Relaxed structures: TiVSn2S8

Sheets with different numbers of (100) layers were taken from layered TiVSn2S8, stacked as in the bulk. Indices refer to the conventional cell of the ordered crystal (P2/m). Each sheet stands free in vacuum, and its atoms and in-plane lattice relaxed.

TiVSn2S8 (P2/m), spin-polarized, relaxed in rVV10:
{"group": "P2/m", "cell": {"a": 5.621, "b": 7.133, "c": 6.379, "beta": 90.18}, "sites": [["S", "2m", 0.253, 0, 0.6963], ["S", "2n", 0.2599, 0.5, 0.687], ["S", "4o", 0.2477, 0.2445, 0.1496], ["Sn", "2k", 0, 0.2505, 0.5], ["Ti", "1b", 0, 0.5, 0], ["V", "1a", 0, 0, 0]]}

A sheet of TiVSn2S8 (P2/m), 1 layer, spin-polarized, relaxed in r2SCAN+D3(BJ):
12
Lattice="7.0081 0 0 0 6.2226 0 0 0 15.9184" pbc="T T F"
S 3.504 4.216 6.51
S 0 4.25 6.546
S 1.72 0.939 6.566
S 5.288 0.939 6.566
V 0 0 7.959
Ti 3.504 0 7.959
Sn 1.752 3.111 7.959
Sn 5.256 3.111 7.959
S 0 1.972 9.372
S 3.504 2.007 9.409
S 1.72 5.283 9.353
S 5.288 5.283 9.353

A sheet of TiVSn2S8 (P2/m), 1 layer, spin-polarized, relaxed in rVV10:
12
Lattice="7.0953 0 0 0 6.3356 0 0 0 15.9184" pbc="T T F"
S 3.548 4.341 6.482
S 0 4.404 6.531
S 1.734 0.946 6.554
S 5.361 0.946 6.554
V 0 0 7.959
Ti 3.548 0 7.959
Sn 1.781 3.168 7.959
Sn 5.314 3.168 7.959
S 0 1.931 9.388
S 3.548 1.994 9.437
S 1.734 5.39 9.365
S 5.361 5.39 9.365

A sheet of TiVSn2S8 (P2/m), 2 layers, spin-polarized, relaxed in r2SCAN+D3(BJ):
24
Lattice="7.0409 0 0 0 6.2194 0 0 0 21.5251" pbc="T T F"
S 3.52 4.217 6.441
S 1.706 0.922 6.493
S 5.335 0.922 6.493
S 0 4.284 6.479
Ti 3.52 0.1 7.76
Sn 1.759 3.098 7.855
Sn 5.281 3.098 7.855
V 0 6.125 8.079
S 0 1.972 9.277
S 3.52 1.996 9.32
S 1.749 5.264 9.284
S 5.292 5.264 9.284
S 1.749 0.973 12.242
S 5.292 0.973 12.242
S 3.52 4.241 12.205
S 0 4.265 12.248
V 0 0.112 13.447
Sn 1.759 3.139 13.67
Sn 5.281 3.139 13.67
Ti 3.52 6.137 13.765
S 0 1.953 15.046
S 1.706 5.315 15.032
S 5.335 5.315 15.032
S 3.52 2.021 15.084

A sheet of TiVSn2S8 (P2/m), 2 layers, spin-polarized, relaxed in rVV10:
24
Lattice="7.1679 0 0 0 6.349 0 0 0 21.5251" pbc="T T F"
S 1.725 0.94 6.499
S 5.443 0.94 6.499
S 3.584 4.393 6.454
S 0 4.501 6.511
Ti 3.584 0.171 7.751
Sn 1.793 3.167 7.83
Sn 5.375 3.167 7.83
V 0 6.257 8.219
S 0 1.954 9.318
S 1.763 5.41 9.333
S 5.405 5.41 9.333
S 3.584 2.006 9.361
S 1.763 0.958 12.192
S 5.405 0.958 12.192
S 0 4.413 12.207
S 3.584 4.361 12.164
V 0 0.11 13.306
Sn 1.793 3.2 13.695
Sn 5.375 3.2 13.695
Ti 3.584 6.196 13.774
S 0 1.866 15.014
S 1.725 5.428 15.026
S 5.443 5.428 15.026
S 3.584 1.974 15.071
